Relaxed structures: ZrMoN2

In ZrMoN2 at 10 GPa, every Mo atom was replaced by Ru or W. Each began in the structure of ZrMoN2, and the atoms and the lattice relaxed at 10 GPa within its symmetry.

ZrMoN2 (R-3m), at 10 GPa, relaxed in PBE (CP2K):
{"group": "R-3m", "cell": {"a": 3.163, "c": 14.853}, "sites": [["Mo", "3a", 0, 0, 0], ["N", "6c", 0, 0, 0.251], ["Zr", "3b", 0, 0, 0.5]]}

ZrRuN2 (R-3m), at 10 GPa, relaxed in r2SCAN (VASP):
{"group": "R-3m", "cell": {"a": 3.28, "c": 13.281}, "sites": [["N", "6c", 0, 0, 0.2556], ["Ru", "3a", 0, 0, 0], ["Zr", "3b", 0, 0, 0.5]]}

ZrRuN2 (R-3m), at 10 GPa, relaxed in PBEsol (VASP):
{"group": "R-3m", "cell": {"a": 3.262, "c": 13.086}, "sites": [["N", "6c", 0, 0, 0.2576], ["Ru", "3a", 0, 0, 0], ["Zr", "3b", 0, 0, 0.5]]}

ZrRuN2 (R-3m), at 10 GPa, relaxed in PBE (CP2K):
{"group": "R-3m", "cell": {"a": 3.289, "c": 13.255}, "sites": [["N", "6c", 0, 0, 0.2566], ["Ru", "3a", 0, 0, 0], ["Zr", "3b", 0, 0, 0.5]]}

ZrWN2 (R-3m), at 10 GPa, relaxed in r2SCAN (VASP):
{"group": "R-3m", "cell": {"a": 3.152, "c": 14.909}, "sites": [["N", "6c", 0, 0, 0.253], ["W", "3a", 0, 0, 0], ["Zr", "3b", 0, 0, 0.5]]}

ZrWN2 (R-3m), at 10 GPa, relaxed in PBEsol (VASP):
{"group": "R-3m", "cell": {"a": 3.123, "c": 14.89}, "sites": [["N", "6c", 0, 0, 0.2536], ["W", "3a", 0, 0, 0], ["Zr", "3b", 0, 0, 0.5]]}

ZrWN2 (R-3m), at 10 GPa, relaxed in PBE (CP2K):
{"group": "R-3m", "cell": {"a": 3.138, "c": 14.994}, "sites": [["N", "6c", 0, 0, 0.2544], ["W", "3a", 0, 0, 0], ["Zr", "3b", 0, 0, 0.5]]}
